Relaxed structures: Au3Ag3In2

One point defect at a time was put into Au3Ag3In2: Ag vacancy (site 1 of 3); In vacancy; Ag-on-Au antisite (next to 6 Ag and 6 Au). The perfect cell has 32 atoms. Its lattice was held, and the atoms relaxed.

Au3Ag3In2 (P2), relaxed in r2SCAN:
{"group": "P2", "cell": {"a": 3.104, "b": 7.868, "c": 6.131, "beta": 90.07}, "sites": [["Ag", "1c", 0.5, 0.2698, 0], ["Ag", "1c", 0.5, 0.729, 0], ["Ag", "1d", 0.5, 0.7474, 0.5], ["Au", "1d", 0.5, 0.2485, 0.5], ["Au", "2e", 0.0001, 0.5001, 0.2595], ["In", "2e", 0, 0.0025, 0.2452]]}

Au3Ag3In2 (P2), relaxed in PBEsol:
{"group": "P2", "cell": {"a": 3.07, "b": 7.762, "c": 6.074, "beta": 90.01}, "sites": [["Ag", "1c", 0.5, 0.2657, 0], ["Ag", "1c", 0.5, 0.7333, 0], ["Ag", "1d", 0.5, 0.7457, 0.5], ["Au", "1d", 0.5, 0.2517, 0.5], ["Au", "2e", 0, 0.5003, 0.256], ["In", "2e", 0, 0.0015, 0.7535]]}

A neutral Ag vacancy (site 1 of 3) in Au3Ag3In2 (P2), 32-atom cell, relaxed in r2SCAN:
31
Lattice="4.5198 0 -7.4693 -7.5165 0 -4.4206 6.0182 7.868 -1.5243" pbc="T T T"
Au 0.438 3.914 -11.11
Ag 5.227 5.861 -10.811
In -2.613 0.081 -10.435
Ag 2.266 5.937 -10.061
In 7.167 7.77 -9.718
Au -0.724 2.01 -9.302
Ag -0.695 5.861 -9.311
Au 4.094 3.914 -9.012
Au 1.156 3.916 -8.268
Ag 6.024 2.133 -7.85
Ag 6.024 5.688 -7.85
Au -1.955 4.003 -7.498
In -1.851 0.081 -7.408
Ag 3.015 2.119 -7.09
Ag 3.006 5.774 -7.131
In -4.891 0.081 -6.638
Ag 0.006 2.138 -6.326
Ag 0.006 5.687 -6.326
In 4.881 7.77 -5.983
Au 4.857 4.001 -5.888
Ag -3.003 2.119 -5.562
Ag -2.994 5.774 -5.521
In 1.863 0.081 -5.244
Au 1.967 4.003 -5.154
In 1.899 7.766 -5.227
Au -1.143 3.916 -4.385
Au 3.764 2.003 -4.116
Au 0.736 2.01 -3.35
In 5.63 7.766 -3.005
Au -2.254 1.83 -2.591
Au 2.672 4.001 -2.344

A neutral Ag vacancy (site 1 of 3) in Au3Ag3In2 (P2), 32-atom cell, relaxed in PBEsol:
31
Lattice="4.466 0 -7.3934 -7.4408 0 -4.384 5.9534 7.762 -1.5047" pbc="T T T"
Au 0.413 3.866 -11.019
Ag 5.164 5.776 -10.702
In -2.594 0.063 -10.335
Ag 2.234 5.839 -9.962
In 7.085 7.663 -9.627
Au -0.732 1.997 -9.212
Ag -0.696 5.776 -9.221
Au 4.055 3.866 -8.904
Au 1.134 3.866 -8.166
Ag 5.954 2.082 -7.77
Ag 5.954 5.646 -7.77
Au -1.931 3.947 -7.415
In -1.837 0.063 -7.339
Ag 2.967 5.715 -7.058
Ag 2.977 2.067 -7.019
In -4.845 0.063 -6.579
Ag 0.001 2.082 -6.265
Ag 0.001 5.647 -6.265
In 4.824 7.663 -5.912
Au 4.8 3.947 -5.839
Ag -2.975 2.067 -5.511
Ag -2.965 5.715 -5.472
In 1.839 0.063 -5.191
In 1.878 7.663 -5.167
Au 1.933 3.947 -5.115
Au -1.132 3.866 -4.364
Au 3.721 1.983 -4.073
Au 0.734 1.997 -3.318
In 5.564 7.663 -2.978
Au -2.232 1.85 -2.568
Au 2.642 3.947 -2.306

A neutral In vacancy in Au3Ag3In2 (P2), 32-atom cell, relaxed in r2SCAN:
31
Lattice="4.5198 0 -7.4693 -7.5165 0 -4.4206 6.0182 7.868 -1.5243" pbc="T T T"
Au 0.408 3.914 -11.139
In -2.563 0.027 -10.17
Ag 2.275 5.837 -10.057
Au -0.77 2.027 -9.272
Ag -0.732 5.911 -9.301
Au 4.133 3.917 -9.005
Au -3.715 2.026 -8.526
Au 1.14 3.925 -8.238
In 0.904 0.034 -8.134
Ag 6.012 5.753 -7.863
Ag 6.008 2.053 -7.849
Au -1.883 3.994 -7.468
Ag 3.031 2.053 -7.095
Ag 3.02 5.753 -7.105
In -4.65 0.035 -6.728
Ag -0.038 2.118 -6.348
Ag 0.02 5.8 -6.326
Au 4.902 3.957 -5.953
Ag -2.974 2.118 -5.604
Ag -3.014 5.799 -5.557
In 1.88 0.045 -5.25
Au 1.88 3.914 -5.188
In -1.184 0.013 -4.697
Au -1.111 3.921 -4.411
Ag 3.753 5.911 -4.113
In -4.142 0.045 -3.725
Au 0.74 1.877 -3.326
Ag 0.749 5.836 -3.345
In 5.659 7.858 -2.949
Au -2.227 1.877 -2.574
Au 2.609 3.924 -2.286

A neutral In vacancy in Au3Ag3In2 (P2), 32-atom cell, relaxed in PBEsol:
31
Lattice="4.466 0 -7.3934 -7.4408 0 -4.384 5.9534 7.762 -1.5047" pbc="T T T"
Au 0.386 3.864 -11.043
In -2.544 0.013 -10.071
Ag 2.245 5.745 -9.955
Au -0.772 2.016 -9.18
Ag -0.732 5.823 -9.216
Au 4.086 3.851 -8.898
In 0.889 0.022 -8.057
Au 1.121 3.875 -8.139
Ag 5.941 1.997 -7.769
Ag 5.94 5.692 -7.785
Au -1.864 3.952 -7.378
Ag 2.99 1.997 -7.023
Ag 2.983 5.692 -7.037
In -4.608 0.022 -6.667
Ag -0.04 2.071 -6.287
Ag 0.015 5.753 -6.259
Au 4.841 3.901 -5.908
Ag -2.95 2.071 -5.552
Ag -2.985 5.753 -5.501
In 1.857 0.033 -5.191
Au 1.858 3.863 -5.151
In -1.174 0.006 -4.649
Au -1.108 3.872 -4.385
Au 3.761 2.016 -4.061
Ag 3.709 5.823 -4.073
In -4.099 0.033 -3.685
Au 0.737 1.884 -3.304
Ag 0.739 5.745 -3.309
In 5.591 7.749 -2.939
Au -2.218 1.884 -2.557
Au 2.59 3.875 -2.246

A neutral Ag-on-Au antisite (next to 6 Ag and 6 Au) in Au3Ag3In2 (P2), 32-atom cell, relaxed in r2SCAN:
32
Lattice="4.5198 0 -7.4693 -7.5165 0 -4.4206 6.0182 7.868 -1.5243" pbc="T T T"
Au 0.398 3.934 -11.105
In -2.629 0.03 -10.43
Ag 2.27 5.883 -10.062
Au -0.743 1.969 -9.294
Ag -0.744 5.876 -9.301
Au 4.127 3.932 -9.027
Au -3.75 1.969 -8.533
In 1.141 0.02 -8.165
Au 1.11 3.936 -8.248
Ag 6.018 2.123 -7.856
Ag 6.016 5.732 -7.856
Ag -1.884 3.933 -7.473
In -1.866 0.042 -7.403
Ag 3.019 2.123 -7.096
Ag 3.02 5.732 -7.098
In -4.873 0.02 -6.642
Ag 0.019 2.122 -6.321
Ag 0.02 5.74 -6.322
Au 4.911 3.935 -5.917
Ag -3.012 2.122 -5.553
Ag -3.013 5.74 -5.553
In 1.879 0.02 -5.249
Au 1.905 3.935 -5.163
In -1.132 0.014 -4.49
Au -1.115 3.935 -4.424
Ag 3.764 5.876 -4.118
In -4.14 0.021 -3.725
Au 0.751 1.947 -3.35
Ag 0.752 5.883 -3.353
In 5.651 7.86 -2.979
Au -2.248 1.947 -2.591
Au 2.631 3.936 -2.31

A neutral Ag-on-Au antisite (next to 6 Ag and 6 Au) in Au3Ag3In2 (P2), 32-atom cell, relaxed in PBEsol:
32
Lattice="4.466 0 -7.3934 -7.4408 0 -4.384 5.9534 7.762 -1.5047" pbc="T T T"
Au 0.381 3.883 -11.02
In -2.608 0.017 -10.324
Au 2.237 1.947 -9.96
Ag 2.236 5.791 -9.962
Au -0.744 1.964 -9.206
Ag -0.743 5.784 -9.211
Au 4.084 3.882 -8.907
In 1.121 0.012 -8.093
Au 1.103 3.884 -8.149
Ag 5.951 2.061 -7.772
Ag 5.95 5.691 -7.773
Ag -1.867 3.882 -7.392
In -1.854 0.028 -7.34
Ag 2.98 2.061 -7.021
Ag 2.98 5.691 -7.022
In -4.829 0.012 -6.589
Ag 0.006 2.066 -6.263
Ag 0.007 5.69 -6.262
Au 4.848 3.884 -5.882
Ag -2.979 2.066 -5.508
Ag -2.979 5.69 -5.507
In 1.856 0.012 -5.19
Au 1.872 3.883 -5.133
In -1.121 0.008 -4.439
Au -1.109 3.883 -4.389
Au 3.724 1.964 -4.071
Ag 3.721 5.784 -4.075
In -4.098 0.012 -3.685
Au 0.742 1.947 -3.318
Ag 0.742 5.791 -3.32
In 5.587 7.753 -2.955
Au 2.601 3.884 -2.262
